Trigonal TiSn3S2Se4Te2 from first principles

TiSn3S2Se4Te2 was derived from WMo3S2Se4Te2 (P3m1) by replacing W by Ti, then replacing Mo by Sn.

How was it computed?
r2SCAN+D3(BJ): meta-GGA DFT (VASP), gave the structure
HSE06+D3(BJ): hybrid DFT (VASP), at the r2SCAN+D3(BJ) geometry
rev-vdW-DF2: plane-wave DFT (VASP), relaxed for itself
SOGGA: plane-wave DFT (VASP), at the r2SCAN+D3(BJ) geometry

Computing times, on virtual CPUs of a shared Intel Xeon server
Method | k-points | One run
r2SCAN+D3(BJ) (VASP) | 11×11×1 | not given
r2SCAN+D3(BJ) (GPAW) | 11×11×1 | 2.8 min on 8 CPUs
rev-vdW-DF2 (VASP) | 11×11×1 | not given
SOGGA (VASP) | 11×11×1 | not given
r2SCAN+rVV10 (VASP) | 11×11×1 | not given
HSE12s (VASP) | 6×6×1 | not given
HSE06+D3(BJ) (VASP) | 10×10×1 | not given
PBEsol+DMFT (w2dynamics) | 10×10×2 | not given
One run is the wall time to compute the 12-atom cell from scratch, at fixed geometry with those k-points, plus any analysis of its bands, orbitals and charges, which differs between methods. HSE06+D3(BJ) (VASP) takes its exact exchange from every second k-point along each axis. DMFT's k-points and times are for primitive cells, which can have fewer atoms, and one run covers its bands and all the iterations of its loop.

The cell's proportions changed by 28% as it relaxed. A machine-learned potential finds that this structure, once disturbed, distorts and gains at least 164 meV per atom. The formation energy's elemental references include the S8 molecule. HSE06+D3(BJ) tends to make a metal's bands too wide and its moments too large, so a GGA is often nearer to measurement. SOGGA is a GGA for solids, which keeps the gradient expansion to second order. The density of states is a broadened average over interpolated bands, and can be 20% or more from the value at the Fermi level itself.

Where are the atoms?
The crystal is trigonal (P3m1). Its primitive cell in extended XYZ format, in Å:
12
Lattice="3.7278 0 0 -1.8639 3.2284 0 0 0 24.7603" pbc="T T T"
S 0 0 4.603
S 0 0 7.796
Se 0 0 16.588
Se 0 0 20.024
Se 0 2.152 10.524
Se 0 2.152 13.949
Sn 0 0 12.226
Sn 0 2.152 6.211
Sn 0 2.152 18.298
Te 0 2.152 1.693
Te 0 2.152 22.962
Ti 0 0 24.71

What does the calculation predict?
Property | r2SCAN+D3(BJ) | HSE06+D3(BJ) | rev-vdW-DF2 | SOGGA
Formation energy (eV/atom) | −0.316 | n/a | −0.280 | n/a
Volume per atom (Å³) | 24.83 | n/a | 24.64 | n/a
Density of states within 0.4 eV of E_F (states/eV per atom) | 0.37 | 0.21 | 0.51 | 0.48

It has no band gap in r2SCAN+D3(BJ), and the states at the Fermi level are mainly Se p and Ti d. It has none in HSE06+D3(BJ) either. Dynamical mean-field theory (PBEsol+DMFT in w2dynamics; U = 3.7 eV and J = 0.57 eV on Ti d; a static U of 3 eV on S p and 3 eV on Se p and 2 eV on Te p) describes the paramagnet at 600 K. Such results depend on U and J, and some true Mott insulators stay metals. The paramagnet is a Fermi liquid. It has a mass enhancement of 1.0 and no large unscreened d moment.